Relaxed structures: Sn5Se7

The amount of Bi in Sn5Se7 was varied, by putting it in place of one Sn atom (site 3 of 3) in cells of 36, 24 and 12 atoms. In each cell the atoms and the lattice relaxed.

Sn5Se7 (C2/m), relaxed in HSE06 (our DFT code):
{"group": "C2/m", "cell": {"a": 13.483, "b": 3.995, "c": 12.68, "beta": 103.51}, "sites": [["Se", "2d", 0, 0.5, 0.5], ["Se", "4i", 0.0125, 0, 0.7919], ["Se", "4i", 0.1434, 0.5, 0.0366], ["Se", "4i", 0.2287, 0.5, 0.3655], ["Sn", "2a", 0, 0, 0], ["Sn", "4i", 0.1264, 0, 0.4444], ["Sn", "4i", 0.1599, 0.5, 0.8211]]}

Sn5Se7 (C2/m), relaxed in LDA (CP2K):
{"group": "C2/m", "cell": {"a": 13.061, "b": 3.983, "c": 12.143, "beta": 104.59}, "sites": [["Se", "2d", 0, 0.5, 0.5], ["Se", "4i", 0.0176, 0, 0.7856], ["Se", "4i", 0.1506, 0.5, 0.0422], ["Se", "4i", 0.2284, 0.5, 0.3569], ["Sn", "2a", 0, 0, 0], ["Sn", "4i", 0.125, 0, 0.4387], ["Sn", "4i", 0.1701, 0.5, 0.8166]]}

Bi substituting for Sn (site 3 of 3) in Sn5Se7 (C2/m), 6.67% Bi, relaxed in r2SCAN (our DFT code):
36
Lattice="6.6819 6.0654 -0.0352 -6.6819 6.0654 0.0352 -3.0943 0 12.2771" pbc="T T T"
Sn 0.017 4.019 0.017
Sn 6.648 6.065 -0.028
Sn 0.017 8.111 0.017
Se 1.864 1.948 0.487
Se 1.881 6.065 0.479
Se 1.864 10.183 0.487
Sn 3.886 4.09 2.128
Sn 3.886 8.041 2.128
Bi -2.697 6.065 2.164
Se -0.856 4.017 2.638
Se 5.804 6.065 2.554
Se -0.856 8.113 2.638
Se 1.927 6.065 4.438
Se -4.734 4.083 4.478
Se -4.734 8.048 4.478
Sn 0.313 4.043 5.406
Sn 0.313 8.088 5.406
Sn -6.348 6.065 5.465
Se -1.482 1.998 6.117
Se -1.48 6.065 6.097
Se -1.482 10.133 6.117
Sn 3.297 6.065 6.834
Sn -3.367 4.043 6.91
Sn -3.367 8.087 6.91
Se 1.659 4.052 7.764
Se -5.016 6.065 7.828
Se 1.659 8.079 7.764
Se -2.303 4.033 9.685
Se -8.979 6.065 9.741
Se -2.303 8.098 9.685
Sn -0.4 2.017 10.064
Sn -0.391 6.065 10.066
Sn -0.4 10.113 10.064
Se -4.949 1.991 11.817
Se -4.955 6.065 11.808
Se -4.949 10.14 11.817

Bi substituting for Sn (site 3 of 3) in Sn5Se7 (C2/m), 6.67% Bi, relaxed in PBEsol (our DFT code):
36
Lattice="6.5416 6.0456 -0.0323 -6.5416 6.0456 0.0323 -3.0262 0 11.8598" pbc="T T T"
Sn -0.006 4.014 0.011
Sn 6.503 6.046 -0.033
Sn -0.006 8.077 0.011
Se 1.88 1.966 0.506
Se 1.879 6.046 0.498
Se 1.88 10.125 0.506
Sn 3.656 4.068 2.105
Bi -2.809 6.046 2.129
Sn 3.656 8.024 2.105
Se 5.617 6.046 2.519
Se -0.904 3.996 2.581
Se -0.904 8.095 2.581
Se -4.592 4.067 4.237
Se 1.936 6.046 4.219
Se -4.592 8.024 4.237
Sn 0.308 4.036 5.194
Sn -6.229 6.046 5.213
Sn 0.308 8.055 5.194
Se -1.472 6.046 5.946
Se -1.477 1.995 5.961
Se -1.477 10.096 5.961
Sn -3.299 4.032 6.696
Sn 3.236 6.046 6.66
Sn -3.299 8.059 6.696
Se 1.611 4.033 7.607
Se -4.931 6.046 7.644
Se 1.611 8.058 7.607
Se -2.161 4.021 9.313
Se -2.161 8.07 9.313
Se -8.7 6.046 9.353
Sn -6.765 4.029 9.692
Sn -0.215 6.046 9.666
Sn -6.765 8.062 9.692
Se -4.892 6.046 11.332
Se -4.909 1.999 11.353
Se -4.909 10.092 11.353

Bi substituting for Sn (site 3 of 3) in Sn5Se7 (C2/m), 6.67% Bi, relaxed in HSE06 (our DFT code):
36
Lattice="6.7274 6.0074 -0.0231 -6.7274 6.0074 0.0231 -3.0923 0 12.4506" pbc="T T T"
Sn 0.028 3.971 0.027
Sn 6.683 6.007 0.006
Sn 0.028 8.044 0.027
Se 1.846 1.926 0.501
Se 1.868 6.007 0.495
Se 1.846 10.089 0.501
Sn 3.947 4.049 2.183
Bi -2.621 6.007 2.224
Sn 3.947 7.966 2.183
Se 5.86 6.007 2.574
Se -0.826 3.969 2.659
Se -0.826 8.046 2.659
Se -4.775 4.038 4.534
Se 1.939 6.007 4.501
Se -4.775 7.977 4.534
Sn 0.352 4.003 5.494
Sn 0.352 8.012 5.494
Sn -6.35 6.007 5.555
Se -1.402 6.007 6.009
Se -1.381 1.99 6.057
Se -1.381 10.025 6.057
Sn 3.312 6.007 6.936
Sn -3.399 4.003 6.999
Sn -3.399 8.012 6.999
Se 1.622 4.013 7.828
Se 1.622 8.001 7.828
Se -5.089 6.007 7.892
Se -2.328 3.997 9.879
Se -9.075 6.007 9.935
Se -2.328 8.018 9.879
Sn -0.438 1.991 10.268
Sn -0.412 6.007 10.269
Sn -0.438 10.024 10.268
Se -4.949 1.976 12.034
Se -4.951 6.007 12.044
Se -4.949 10.039 12.034

Bi substituting for Sn (site 3 of 3) in Sn5Se7 (C2/m), 6.67% Bi, relaxed in LDA (CP2K):
36
Lattice="6.5328 6.0016 -0.0376 -6.5328 6.0016 0.0376 -3.0326 0 11.7198" pbc="T T T"
Sn -0.007 3.988 0.014
Sn 6.497 6.002 -0.031
Sn -0.007 8.015 0.014
Se 1.871 1.955 0.495
Se 1.872 6.002 0.493
Se 1.871 10.048 0.495
Sn 3.674 4.035 2.074
Bi -2.789 6.002 2.112
Sn 3.674 7.968 2.074
Se 5.591 6.002 2.499
Se -0.91 3.955 2.562
Se -0.91 8.049 2.562
Se -4.616 4.035 4.183
Se 1.91 6.002 4.156
Se -4.616 7.968 4.183
Sn 0.309 4.011 5.149
Sn 0.309 7.992 5.149
Sn -6.22 6.002 5.172
Se -1.468 1.979 5.91
Se -1.47 6.002 5.884
Se -1.468 10.024 5.91
Sn -3.311 4.002 6.603
Sn 3.222 6.002 6.558
Sn -3.311 8.001 6.603
Se 1.627 4.008 7.523
Se 1.627 7.995 7.523
Se -4.91 6.002 7.565
Se -2.161 3.995 9.197
Se -8.695 6.002 9.241
Se -2.161 8.008 9.197
Sn -0.252 6.002 9.537
Sn -6.8 4.001 9.56
Sn -6.8 8.003 9.56
Se -4.9 1.984 11.215
Se -4.879 6.002 11.184
Se -4.9 10.019 11.215

Bi substituting for Sn (site 3 of 3) in Sn5Se7 (C2/m), 10% Bi, relaxed in r2SCAN (our DFT code):
24
Lattice="-6.7081 2.0227 0.0429 0.001 8.0943 0.0009 -3.5886 -2.0253 -12.2077" pbc="T T T"
Sn -3.606 2.057 -12.185
Sn -3.592 6.046 -12.19
Se -8.4 1.924 -11.669
Se -8.413 6.155 -11.673
Bi -6.412 0.012 -10.146
Sn -6.383 4.053 -10.018
Se -4.477 6.066 -9.617
Se -4.517 2.023 -9.535
Se -8.358 1.981 -7.744
Se -8.342 6.106 -7.726
Sn -3.28 2.02 -6.832
Sn -3.253 6.067 -6.759
Se -5.09 4.065 -6.098
Se -5.077 8.073 -6.067
Sn -6.972 2.022 -5.347
Sn -6.946 6.067 -5.303
Se -1.898 2.029 -4.468
Se -1.883 6.063 -4.427
Se -5.89 6.059 -2.581
Se -5.909 2.032 -2.517
Sn -4.011 4.042 -2.172
Sn -3.988 8.091 -2.177
Se -1.848 1.962 -0.511
Se -1.883 6.133 -0.455

Bi substituting for Sn (site 3 of 3) in Sn5Se7 (C2/m), 10% Bi, relaxed in PBEsol (our DFT code):
24
Lattice="-6.5759 2.0154 0.0351 -0.0002 8.061 0.0012 -3.5292 -2.017 -11.8137" pbc="T T T"
Sn -3.57 2.042 -11.8
Sn -3.551 6.021 -11.799
Se -8.215 1.967 -11.261
Se -8.207 6.085 -11.279
Bi -6.392 0.007 -9.736
Sn -6.448 4.027 -9.681
Se -4.478 2.042 -9.207
Se -4.459 6.012 -9.248
Se -8.151 1.982 -7.572
Se -8.147 6.078 -7.573
Sn -3.22 2.011 -6.632
Sn -3.207 6.046 -6.596
Se -5.004 4.04 -5.863
Se -4.992 8.05 -5.834
Sn -6.834 2.014 -5.128
Sn -6.828 6.044 -5.127
Se -1.888 2.023 -4.223
Se -1.881 6.036 -4.205
Se -5.716 2.029 -2.492
Se -5.704 6.033 -2.525
Sn -3.77 4.035 -2.153
Sn -3.776 8.057 -2.185
Se -1.873 1.987 -0.544
Se -1.907 6.075 -0.513

Bi substituting for Sn (site 3 of 3) in Sn5Se7 (C2/m), 10% Bi, relaxed in HSE06 (our DFT code):
24
Lattice="-6.7233 2.0129 0.054 -0.0001 8.0514 0 -3.5762 -2.0127 -12.2752" pbc="T T T"
Sn -3.588 2.05 -12.248
Sn -3.576 6.013 -12.237
Se -8.406 1.907 -11.716
Se -8.417 6.132 -11.722
Bi -6.375 0.014 -10.2
Sn -6.377 4.033 -10.065
Se -4.47 6.036 -9.683
Se -4.505 2.017 -9.59
Se -8.398 1.964 -7.781
Se -8.376 6.082 -7.762
Sn -3.278 2.01 -6.872
Sn -3.225 6.036 -6.775
Se -5.001 -0.042 -6.181
Se -5.021 4.068 -6.236
Sn -6.989 2.017 -5.366
Sn -6.951 6.033 -5.324
Se -1.923 2.028 -4.538
Se -1.898 6.024 -4.477
Se -5.926 6.026 -2.564
Se -5.949 2.022 -2.468
Sn -4.045 4.018 -2.136
Sn -4.02 8.049 -2.145
Se -1.848 1.938 -0.477
Se -1.885 6.112 -0.421

Bi substituting for Sn (site 3 of 3) in Sn5Se7 (C2/m), 10% Bi, relaxed in LDA (CP2K):
24
Lattice="-6.5645 2.0011 0.0401 -0.0004 8.0031 0.0018 -3.5133 -2.0034 -11.6715" pbc="T T T"
Sn -3.557 2.025 -11.653
Sn -3.528 5.977 -11.654
Se -8.195 1.96 -11.124
Se -8.188 6.033 -11.143
Bi -6.357 0.003 -9.618
Sn -6.399 4 -9.556
Se -4.469 2.034 -9.086
Se -4.444 5.961 -9.121
Se -8.156 1.971 -7.483
Se -8.152 6.031 -7.483
Sn -3.207 1.995 -6.531
Sn -3.191 6.003 -6.499
Se -4.984 4.011 -5.774
Se -4.972 7.992 -5.745
Sn -6.829 2 -5.08
Sn -6.824 6 -5.075
Se -1.861 2.005 -4.16
Se -1.855 5.994 -4.143
Se -5.698 2.013 -2.469
Se -5.689 5.991 -2.489
Sn -3.801 8 -2.177
Sn -3.792 4.005 -2.142
Se -1.851 1.976 -0.554
Se -1.888 6.028 -0.506

Bi substituting for Sn (site 3 of 3) in Sn5Se7 (C2/m), 20% Bi, relaxed in r2SCAN (our DFT code):
12
Lattice="0 -4.044 0 -6.801 -2.022 0.0879 3.242 0 -12.1298" pbc="T T T"
Sn 3.18 -4.044 -12.06
Se -1.533 -4.044 -11.554
Bi 0.252 -2.022 -10.12
Se 2.19 -4.044 -9.437
Se -1.584 -4.044 -7.682
Sn -3.245 -2.022 -6.701
Se -5.079 -4.044 -5.899
Sn -0.153 -4.044 -5.274
Se -1.803 -2.022 -4.379
Se -5.972 -2.022 -2.494
Sn -4.064 -4.044 -2.188
Se -1.92 -2.022 -0.526

Bi substituting for Sn (site 3 of 3) in Sn5Se7 (C2/m), 20% Bi, relaxed in PBEsol (our DFT code):
12
Lattice="0 -4.0194 0 -6.7036 -2.0097 0.0526 3.1372 0 -11.7706" pbc="T T T"
Sn 3.038 -4.019 -11.705
Se -1.584 -4.019 -11.244
Bi 0.093 -2.01 -9.776
Se 2.057 -4.019 -9.109
Se -1.545 -4.019 -7.545
Sn -3.22 -2.01 -6.54
Se -5.006 -4.019 -5.702
Sn -0.176 -4.019 -5.112
Se -1.812 -2.01 -4.176
Se -5.832 -2.01 -2.473
Sn -3.896 -4.019 -2.237
Se -1.948 -2.01 -0.575

Bi substituting for Sn (site 3 of 3) in Sn5Se7 (C2/m), 20% Bi, relaxed in HSE06 (our DFT code):
12
Lattice="0 -4.0266 0 -6.7991 -2.0133 0.1057 3.2726 0 -12.1447" pbc="T T T"
Sn 3.211 -4.027 -12.074
Se -1.489 -4.027 -11.575
Bi 0.29 -2.013 -10.152
Se 2.212 -4.027 -9.457
Se -1.577 -4.027 -7.65
Sn -3.226 -2.013 -6.686
Se -5.077 -4.027 -5.882
Sn -0.13 -4.027 -5.267
Se -1.775 -2.013 -4.383
Se -5.972 -2.013 -2.48
Sn -4.058 -4.027 -2.18
Se -1.932 -2.013 -0.521

Bi substituting for Sn (site 3 of 3) in Sn5Se7 (C2/m), 20% Bi, relaxed in LDA (CP2K):
12
Lattice="0 -3.998 0 -6.6794 -1.999 0.0591 3.139 0 -11.6381" pbc="T T T"
Sn 3.046 -3.998 -11.565
Se -1.566 -3.998 -11.118
Bi 0.121 -1.999 -9.674
Se 2.066 -3.998 -8.997
Se -1.559 -3.998 -7.456
Sn -3.201 -1.999 -6.442
Se -4.973 -3.998 -5.607
Sn -0.188 -3.998 -5.062
Se -1.791 -1.999 -4.109
Se -5.808 -1.999 -2.438
Sn -3.911 -3.998 -2.238
Se -1.91 -1.999 -0.586
